Relaxed structures: GeBi2Te4

A uniaxial stress strained a sheet of GeBi2Te4 in its plane, at right angles to a shortest lattice vector. Positive strain is tensile. The atoms and the rest of the lattice relaxed, so that the only stress is the imposed one.

A sheet of GeBi2Te4, -1% uniaxial strain in its plane, at right angles to a shortest lattice vector, relaxed in PBE (VASP):
7
Lattice="0 4.3567 0 -3.7249 -2.1784 0 0 0 24.2009" pbc="T T F"
Te -3.691 2.178 6.392
Ge -2.454 0 7.775
Te -1.227 2.178 9.991
Bi -3.721 2.178 11.789
Te -2.496 0 13.898
Bi -1.271 2.178 16.01
Te -0.039 0 17.78

A sheet of GeBi2Te4, -0.5% uniaxial strain in its plane, at right angles to a shortest lattice vector, relaxed in PBE (VASP):
7
Lattice="0 4.3501 0 -3.7437 -2.1751 0 0 0 24.2009" pbc="T T F"
Te -3.724 2.175 6.4
Ge -2.478 0 7.779
Te -1.241 2.175 9.995
Bi -3.742 2.175 11.789
Te -2.503 0 13.896
Bi -1.265 2.175 16.005
Te -0.021 0 17.771

A sheet of GeBi2Te4, +0.5% uniaxial strain in its plane, at right angles to a shortest lattice vector, relaxed in PBE (VASP):
7
Lattice="0 4.3386 0 -3.7813 -2.1693 0 0 0 24.2009" pbc="T T F"
Te -0.019 0 6.418
Ge -2.538 0 7.791
Te -1.268 2.169 10.004
Bi -0.002 0 11.79
Te -2.514 0 13.89
Bi -1.243 2.169 15.992
Te -3.76 2.169 17.75

A sheet of GeBi2Te4, +1% uniaxial strain in its plane, at right angles to a shortest lattice vector, relaxed in PBE (VASP):
7
Lattice="0 4.3332 0 -3.8001 -2.1666 0 0 0 24.2009" pbc="T T F"
Te -0.033 0 6.427
Ge -2.564 0 7.796
Te -1.281 2.167 10.009
Bi -0.004 0 11.791
Te -2.521 0 13.887
Bi -1.237 2.167 15.985
Te -3.761 2.167 17.74

A sheet of GeBi2Te4, +1% uniaxial strain in its plane, at right angles to a shortest lattice vector, other dimensions held, relaxed in PBE (VASP):
7
Lattice="0 4.3446 0 -3.8001 -2.1723 0 0 0 24.2009" pbc="T T F"
Te -0.024 0 6.435
Ge -2.556 0 7.801
Te -1.278 2.172 10.012
Bi -0.004 0 11.79
Te -2.524 0 13.885
Bi -1.244 2.172 15.98
Te -3.77 2.172 17.732
